Relaxed structures: Ta4NbC5

Biaxial strain was applied to Ta4NbC5 in the (0001) plane. Positive strain is tensile. Indices refer to the conventional cell of the ordered crystal (R-3m). On the cubic axes of the simpler crystal in which Nb and Ta aren't told apart, (0001) is of the type {111}. The atoms and the rest of the lattice relaxed, so that the only stress is the imposed one.

Ta4NbC5 (R-3m), -0.5% biaxial strain in the (0001) plane, relaxed in PBE (VASP):
{"group": "R-3m", "cell": {"a": 3.152, "c": 38.935}, "sites": [["C", "3a", 0, 0, 0], ["C", "6c", 0, 0, 0.2004], ["C", "6c", 0, 0, 0.4], ["Nb", "3b", 0, 0, 0.5], ["Ta", "6c", 0, 0, 0.1001], ["Ta", "6c", 0, 0, 0.3001]]}

Ta4NbC5 (R-3m), -1% biaxial strain in the (0001) plane, relaxed in PBE (VASP):
{"group": "R-3m", "cell": {"a": 3.136, "c": 39.079}, "sites": [["C", "3a", 0, 0, 0], ["C", "6c", 0, 0, 0.2004], ["C", "6c", 0, 0, 0.4], ["Nb", "3b", 0, 0, 0.5], ["Ta", "6c", 0, 0, 0.1001], ["Ta", "6c", 0, 0, 0.3001]]}

Ta4NbC5 (R-3m), -1.5% biaxial strain in the (0001) plane, relaxed in PBE (VASP):
{"group": "R-3m", "cell": {"a": 3.12, "c": 39.224}, "sites": [["C", "3a", 0, 0, 0], ["C", "6c", 0, 0, 0.2004], ["C", "6c", 0, 0, 0.4], ["Nb", "3b", 0, 0, 0.5], ["Ta", "6c", 0, 0, 0.1001], ["Ta", "6c", 0, 0, 0.3]]}

Ta4NbC5 (R-3m), -1.5% biaxial strain in the (0001) plane, other dimensions held, relaxed in PBE (VASP):
{"group": "R-3m", "cell": {"a": 3.12, "c": 38.789}, "sites": [["C", "3a", 0, 0, 0], ["C", "6c", 0, 0, 0.2003], ["C", "6c", 0, 0, 0.4], ["Nb", "3b", 0, 0, 0.5], ["Ta", "6c", 0, 0, 0.1001], ["Ta", "6c", 0, 0, 0.3001]]}
